Relaxed structures: ZrAl2Si

In ZrAl2Si, every Zr atom was replaced by Sc, Ti or Hf. Each began in the structure of ZrAl2Si, and the atoms and the lattice relaxed within its symmetry.

ZrAl2Si (Cmcm), relaxed in PBEsol (our DFT code):
{"group": "Cmcm", "cell": {"a": 3.774, "b": 9.426, "c": 7.423}, "sites": [["Al", "8f", 0, 0.3668, 0.5525], ["Si", "4c", 0, 0.2317, 0.25], ["Zr", "4c", 0, 0.0601, 0.75]]}

ZrAl2Si (Cmcm), relaxed in AM05 (VASP):
{"group": "Cmcm", "cell": {"a": 3.771, "b": 9.417, "c": 7.413}, "sites": [["Al", "8f", 0, 0.3664, 0.5527], ["Si", "4c", 0, 0.2316, 0.25], ["Zr", "4c", 0, 0.0603, 0.75]]}

ZrAl2Si (Cmcm), relaxed in SCAN+rVV10 (VASP):
{"group": "Cmcm", "cell": {"a": 3.785, "b": 9.442, "c": 7.408}, "sites": [["Al", "8f", 0, 0.3668, 0.5523], ["Si", "4c", 0, 0.2314, 0.25], ["Zr", "4c", 0, 0.0605, 0.75]]}

ZrAl2Si (Cmcm), relaxed in SCAN (VASP):
{"group": "Cmcm", "cell": {"a": 3.788, "b": 9.45, "c": 7.419}, "sites": [["Al", "8f", 0, 0.3667, 0.5523], ["Si", "4c", 0, 0.2315, 0.25], ["Zr", "4c", 0, 0.0604, 0.75]]}

ZrAl2Si (Cmcm), relaxed in HSE06 (our DFT code):
{"group": "Cmcm", "cell": {"a": 3.79, "b": 9.42, "c": 7.461}, "sites": [["Al", "8f", 0, 0.3664, 0.5521], ["Si", "4c", 0, 0.231, 0.25], ["Zr", "4c", 0, 0.061, 0.75]]}

ZrAl2Si (Cmcm), relaxed in rev-vdW-DF2 (CP2K):
{"group": "Cmcm", "cell": {"a": 3.797, "b": 9.503, "c": 7.475}, "sites": [["Al", "8f", 0, 0.3677, 0.5521], ["Si", "4c", 0, 0.2318, 0.25], ["Zr", "4c", 0, 0.0594, 0.75]]}

ScAl2Si (Cmcm), relaxed in PBEsol (our DFT code):
{"group": "Cmcm", "cell": {"a": 3.732, "b": 9.631, "c": 7.47}, "sites": [["Al", "8f", 0, 0.3659, 0.5547], ["Sc", "4c", 0, 0.0578, 0.75], ["Si", "4c", 0, 0.2334, 0.25]]}

ScAl2Si (Cmcm), relaxed in AM05 (VASP):
{"group": "Cmcm", "cell": {"a": 3.728, "b": 9.624, "c": 7.464}, "sites": [["Al", "8f", 0, 0.3655, 0.5547], ["Sc", "4c", 0, 0.0579, 0.75], ["Si", "4c", 0, 0.2334, 0.25]]}

ScAl2Si (Cmcm), relaxed in SCAN (VASP):
{"group": "Cmcm", "cell": {"a": 3.747, "b": 9.663, "c": 7.475}, "sites": [["Al", "8f", 0, 0.3655, 0.5545], ["Sc", "4c", 0, 0.0583, 0.75], ["Si", "4c", 0, 0.2325, 0.25]]}

ScAl2Si (Cmcm), relaxed in HSE06 (our DFT code):
{"group": "Cmcm", "cell": {"a": 3.758, "b": 9.754, "c": 7.419}, "sites": [["Al", "8f", 0, 0.3671, 0.5571], ["Sc", "4c", 0, 0.0564, 0.75], ["Si", "4c", 0, 0.2353, 0.25]]}

TiAl2Si (Cmcm), relaxed in PBEsol (our DFT code):
{"group": "Cmcm", "cell": {"a": 3.641, "b": 9.065, "c": 7.388}, "sites": [["Al", "8f", 0, 0.3673, 0.5535], ["Si", "4c", 0, 0.2376, 0.25], ["Ti", "4c", 0, 0.0579, 0.75]]}

TiAl2Si (Cmcm), relaxed in AM05 (VASP):
{"group": "Cmcm", "cell": {"a": 3.638, "b": 9.06, "c": 7.377}, "sites": [["Al", "8f", 0, 0.367, 0.5537], ["Si", "4c", 0, 0.2377, 0.25], ["Ti", "4c", 0, 0.058, 0.75]]}

TiAl2Si (Cmcm), relaxed in SCAN+rVV10 (VASP):
{"group": "Cmcm", "cell": {"a": 3.65, "b": 9.066, "c": 7.359}, "sites": [["Al", "8f", 0, 0.3673, 0.5526], ["Si", "4c", 0, 0.2355, 0.25], ["Ti", "4c", 0, 0.0602, 0.75]]}

TiAl2Si (Cmcm), relaxed in SCAN (VASP):
{"group": "Cmcm", "cell": {"a": 3.652, "b": 9.069, "c": 7.363}, "sites": [["Al", "8f", 0, 0.3673, 0.5531], ["Si", "4c", 0, 0.2372, 0.25], ["Ti", "4c", 0, 0.0581, 0.75]]}

TiAl2Si (Cmcm), relaxed in HSE06 (our DFT code):
{"group": "Cmcm", "cell": {"a": 3.657, "b": 9.021, "c": 7.405}, "sites": [["Al", "8f", 0, 0.367, 0.5534], ["Si", "4c", 0, 0.2372, 0.25], ["Ti", "4c", 0, 0.0594, 0.75]]}

TiAl2Si (Cmcm), relaxed in rev-vdW-DF2 (CP2K):
{"group": "Cmcm", "cell": {"a": 3.665, "b": 9.143, "c": 7.423}, "sites": [["Al", "8f", 0, 0.3681, 0.5528], ["Si", "4c", 0, 0.237, 0.25], ["Ti", "4c", 0, 0.0573, 0.75]]}

HfAl2Si (Cmcm), relaxed in r2SCAN (our DFT code):
{"group": "Cmcm", "cell": {"a": 3.751, "b": 9.377, "c": 7.426}, "sites": [["Al", "8f", 0, 0.3662, 0.5527], ["Hf", "4c", 0, 0.0582, 0.75], ["Si", "4c", 0, 0.2336, 0.25]]}

HfAl2Si (Cmcm), relaxed in PBEsol (our DFT code):
{"group": "Cmcm", "cell": {"a": 3.734, "b": 9.37, "c": 7.432}, "sites": [["Al", "8f", 0, 0.3669, 0.5523], ["Hf", "4c", 0, 0.0578, 0.75], ["Si", "4c", 0, 0.234, 0.25]]}

HfAl2Si (Cmcm), relaxed in AM05 (VASP):
{"group": "Cmcm", "cell": {"a": 3.73, "b": 9.362, "c": 7.422}, "sites": [["Al", "8f", 0, 0.3664, 0.5524], ["Hf", "4c", 0, 0.058, 0.75], ["Si", "4c", 0, 0.234, 0.25]]}

HfAl2Si (Cmcm), relaxed in SCAN (VASP):
{"group": "Cmcm", "cell": {"a": 3.734, "b": 9.353, "c": 7.412}, "sites": [["Al", "8f", 0, 0.3668, 0.5521], ["Hf", "4c", 0, 0.0581, 0.75], ["Si", "4c", 0, 0.2343, 0.25]]}

HfAl2Si (Cmcm), relaxed in HSE06 (our DFT code):
{"group": "Cmcm", "cell": {"a": 3.749, "b": 9.395, "c": 7.48}, "sites": [["Al", "8f", 0, 0.3663, 0.5519], ["Hf", "4c", 0, 0.058, 0.75], ["Si", "4c", 0, 0.2338, 0.25]]}

TiAl2Si (Cmcm), held on the lattice of ZrAl2Si, relaxed in r2SCAN (our DFT code):
{"group": "Cmcm", "cell": {"a": 3.796, "b": 9.449, "c": 7.424}, "sites": [["Al", "8f", 0, 0.3687, 0.5542], ["Si", "4c", 0, 0.237, 0.25], ["Ti", "4c", 0, 0.0571, 0.75]]}

TiAl2Si (Cmcm), held on the lattice of ZrAl2Si, relaxed in PBEsol (our DFT code):
{"group": "Cmcm", "cell": {"a": 3.774, "b": 9.426, "c": 7.423}, "sites": [["Al", "8f", 0, 0.3692, 0.5541], ["Si", "4c", 0, 0.2379, 0.25], ["Ti", "4c", 0, 0.0564, 0.75]]}

TiAl2Si (Cmcm), held on the lattice of ZrAl2Si, relaxed in AM05 (VASP):
{"group": "Cmcm", "cell": {"a": 3.771, "b": 9.417, "c": 7.414}, "sites": [["Al", "8f", 0, 0.3687, 0.5542], ["Si", "4c", 0, 0.2376, 0.25], ["Ti", "4c", 0, 0.0571, 0.75]]}

TiAl2Si (Cmcm), held on the lattice of ZrAl2Si, relaxed in SCAN (VASP):
{"group": "Cmcm", "cell": {"a": 3.788, "b": 9.45, "c": 7.419}, "sites": [["Al", "8f", 0, 0.3691, 0.5531], ["Si", "4c", 0, 0.2366, 0.25], ["Ti", "4c", 0, 0.0574, 0.75]]}

TiAl2Si (Cmcm), held on the lattice of ZrAl2Si, relaxed in HSE06 (our DFT code):
{"group": "Cmcm", "cell": {"a": 3.789, "b": 9.418, "c": 7.464}, "sites": [["Al", "8f", 0, 0.369, 0.5537], ["Si", "4c", 0, 0.2382, 0.25], ["Ti", "4c", 0, 0.0574, 0.75]]}
